Relaxed structures: WPt14Pd

One point defect at a time was put into WPt14Pd: Pt vacancy (site 1 of 5); Pt vacancy (site 5 of 5). The perfect cell has 32 atoms. Its lattice was held, and the atoms relaxed.

A neutral Pt vacancy (site 1 of 5) in WPt14Pd (P4/mmm), 32-atom cell, relaxed in r2SCAN:
{"group": "I4/mmm", "cell": {"a": 7.872, "c": 15.748}, "sites": [["Pd", "4d", 0, 0.5, 0.25], ["Pt", "2a", 0, 0, 0], ["Pt", "4c", 0, 0.5, 0], ["Pt", "8f", 0.25, 0.25, 0.25], ["Pt", "8h", 0.245, 0.245, 0.5], ["Pt", "16n", 0, 0.2422, 0.3744], ["Pt", "16n", 0, 0.248, 0.1269], ["W", "4e", 0, 0, 0.2515]]}

A neutral Pt vacancy (site 1 of 5) in WPt14Pd (P4/mmm), 32-atom cell, relaxed in PBEsol:
{"group": "I4/mmm", "cell": {"a": 7.83, "c": 15.656}, "sites": [["Pd", "4d", 0, 0.5, 0.25], ["Pt", "2a", 0, 0, 0], ["Pt", "4c", 0, 0.5, 0], ["Pt", "8f", 0.25, 0.25, 0.25], ["Pt", "8h", 0.2452, 0.2452, 0.5], ["Pt", "16n", 0, 0.2426, 0.3747], ["Pt", "16n", 0, 0.2484, 0.1266], ["W", "4e", 0, 0, 0.2512]]}

A neutral Pt vacancy (site 5 of 5) in WPt14Pd (P4/mmm), 32-atom cell, relaxed in r2SCAN:
31
Lattice="-5.5666 5.5666 0 5.5666 5.5666 0 0 -5.5666 -7.8739" pbc="T T T"
W 0.016 0.016 -7.871
Pt 0.037 -2.87 -7.841
Pt -2.87 0.037 -7.841
Pt 2.753 -0.006 -7.841
Pd -2.826 2.74 -7.822
Pt -0.006 2.753 -7.841
Pd 2.791 2.791 -7.836
Pt -1.375 -1.375 -5.991
Pt 1.362 -1.433 -5.951
Pt -1.433 1.362 -5.951
Pt 4.306 1.353 -5.956
Pt 1.353 4.306 -5.956
Pt 1.375 1.375 -5.938
Pt -1.384 4.182 -5.949
Pt -2.802 0.025 -3.972
Pt -0.018 -0.018 -3.956
Pt 2.801 0.011 -3.965
Pt -5.542 2.764 -3.972
Pt -2.807 2.76 -3.986
Pt 0.011 2.801 -3.965
Pt 0.039 5.605 -3.97
Pt 2.816 2.816 -3.945
Pt 1.37 1.37 -1.961
Pt -1.388 1.392 -1.93
Pt -4.174 4.178 -1.93
Pt -1.379 4.187 -1.909
Pt 1.368 4.187 -1.91
Pt 4.211 4.211 -1.859
Pt -1.38 6.935 -1.91
Pt 1.383 6.949 -1.923
W 0.017 0.017 -0.007

A neutral Pt vacancy (site 5 of 5) in WPt14Pd (P4/mmm), 32-atom cell, relaxed in PBEsol:
31
Lattice="-5.5368 5.5368 0 5.5368 5.5368 0 0 -5.5368 -7.8279" pbc="T T T"
Pt 0.032 -2.834 -7.797
Pt -2.834 0.032 -7.797
Pt 2.748 -0.006 -7.8
Pd -2.808 2.729 -7.774
Pt -0.006 2.748 -7.8
Pd 2.774 2.774 -7.798
Pt -1.371 -1.371 -5.94
Pt 1.359 -1.416 -5.907
Pt -1.416 1.359 -5.907
Pt 1.371 1.371 -5.902
Pt 4.271 1.352 -5.917
Pt -1.376 4.161 -5.906
Pt 1.352 4.271 -5.917
Pt -2.794 2.743 -3.961
Pt -2.788 0.022 -3.947
Pt -0.013 -0.013 -3.928
Pt 2.785 0.007 -3.937
Pt -5.515 2.749 -3.947
Pt 0.007 2.785 -3.937
Pt 2.794 2.794 -3.922
Pt 0.036 5.573 -3.946
Pt -1.38 1.384 -1.924
Pt 1.365 1.365 -1.942
Pt -4.153 4.156 -1.924
Pt -1.373 4.164 -1.909
Pt 1.367 4.162 -1.908
Pt 4.181 4.181 -1.866
Pt -1.374 6.904 -1.908
Pt 1.375 6.912 -1.918
W 0.011 0.011 -0.003
W 0.006 5.542 0
